Relaxed structures: Zr4V3Fe3W2

In Zr4V3Fe3W2, a fraction x of the Zr atoms was replaced by Hf. Every composition used one cell of 24 atoms with 8 of these sites, and the atoms and the lattice relaxed.

Zr4V3Fe3W2 (R-3m), spin-polarized, relaxed in r2SCAN:
{"group": "R-3m", "cell": {"a": 5.172, "c": 50.922}, "sites": [["Fe", "18h", 0.0003, 0.5002, 0.6258], ["V", "18h", 0.0011, 0.5005, 0.8762], ["W", "3a", 0, 0, 0], ["W", "3b", 0, 0, 0.5], ["W", "6c", 0, 0, 0.2512], ["Zr", "6c", 0, 0, 0.0917], ["Zr", "6c", 0, 0, 0.1559], ["Zr", "6c", 0, 0, 0.3429], ["Zr", "6c", 0, 0, 0.404]]}

Zr4V3Fe3W2 (R-3m), spin-polarized, relaxed in PBEsol:
{"group": "R-3m", "cell": {"a": 5.131, "c": 49.158}, "sites": [["Fe", "18h", 0.0024, 0.5012, 0.3727], ["V", "18h", 0.0023, 0.5011, 0.8771], ["W", "3a", 0, 0, 0], ["W", "3b", 0, 0, 0.5], ["W", "6c", 0, 0, 0.254], ["Zr", "6c", 0, 0, 0.0894], ["Zr", "6c", 0, 0, 0.1555], ["Zr", "6c", 0, 0, 0.3429], ["Zr", "6c", 0, 0, 0.4018]]}

HfZr7V6Fe6W4 (R3m), spin-polarized, relaxed in PBEsol:
{"group": "R3m", "cell": {"a": 5.122, "c": 49.248}, "sites": [["Fe", "9b", 0.0016, 0.5008, 0.6229], ["Fe", "9b", 0.1678, 0.3355, 0.2106], ["Hf", "3a", 0, 0, 0.6521], ["V", "9b", 0.0022, 0.5011, 0.1271], ["V", "9b", 0.1675, 0.335, 0.7061], ["W", "3a", 0, 0, 0.25], ["W", "3a", 0, 0, 0.5039], ["W", "3a", 0, 0, 0.7499], ["W", "3a", 0, 0, 0.9961], ["Zr", "3a", 0, 0, 0.0944], ["Zr", "3a", 0, 0, 0.1605], ["Zr", "3a", 0, 0, 0.3394], ["Zr", "3a", 0, 0, 0.4054], ["Zr", "3a", 0, 0, 0.593], ["Zr", "3a", 0, 0, 0.8482], ["Zr", "3a", 0, 0, 0.9071]]}

Hf2Zr2V3Fe3W2 (R3m), spin-polarized, relaxed in PBEsol:
{"group": "R3m", "cell": {"a": 5.108, "c": 49.212}, "sites": [["Fe", "9b", 0.0026, 0.5013, 0.1227], ["Fe", "9b", 0.1676, 0.3353, 0.7105], ["Hf", "3a", 0, 0, 0.152], ["Hf", "3a", 0, 0, 0.4073], ["Hf", "3a", 0, 0, 0.6606], ["Hf", "3a", 0, 0, 0.9055], ["V", "9b", 0.002, 0.501, 0.627], ["V", "9b", 0.1678, 0.3356, 0.2063], ["W", "3a", 0, 0, 0.0038], ["W", "3a", 0, 0, 0.2499], ["W", "3a", 0, 0, 0.4962], ["W", "3a", 0, 0, 0.7499], ["Zr", "3a", 0, 0, 0.0929], ["Zr", "3a", 0, 0, 0.3482], ["Zr", "3a", 0, 0, 0.5945], ["Zr", "3a", 0, 0, 0.8394]]}

Hf7ZrV6Fe6W4 (R3m), spin-polarized, relaxed in PBEsol:
{"group": "R3m", "cell": {"a": 5.093, "c": 49.18}, "sites": [["Fe", "9b", 0.0012, 0.5006, 0.123], ["Fe", "9b", 0.1675, 0.335, 0.7103], ["Hf", "3a", 0, 0, 0.0927], ["Hf", "3a", 0, 0, 0.1521], ["Hf", "3a", 0, 0, 0.3478], ["Hf", "3a", 0, 0, 0.5945], ["Hf", "3a", 0, 0, 0.6605], ["Hf", "3a", 0, 0, 0.8396], ["Hf", "3a", 0, 0, 0.9056], ["V", "9b", 0.0022, 0.5011, 0.627], ["V", "9b", 0.1677, 0.3354, 0.2064], ["W", "3a", 0, 0, 0.0037], ["W", "3a", 0, 0, 0.25], ["W", "3a", 0, 0, 0.4964], ["W", "3a", 0, 0, 0.7499], ["Zr", "3a", 0, 0, 0.407]]}

Hf4V3Fe3W2 (R-3m), spin-polarized, relaxed in PBEsol:
{"group": "R-3m", "cell": {"a": 5.087, "c": 49.205}, "sites": [["Fe", "18h", 0.0022, 0.5011, 0.8728], ["Hf", "6c", 0, 0, 0.0979], ["Hf", "6c", 0, 0, 0.1573], ["Hf", "6c", 0, 0, 0.3445], ["Hf", "6c", 0, 0, 0.4106], ["V", "18h", 0.0019, 0.501, 0.377], ["W", "3a", 0, 0, 0], ["W", "3b", 0, 0, 0.5], ["W", "6c", 0, 0, 0.2463]]}
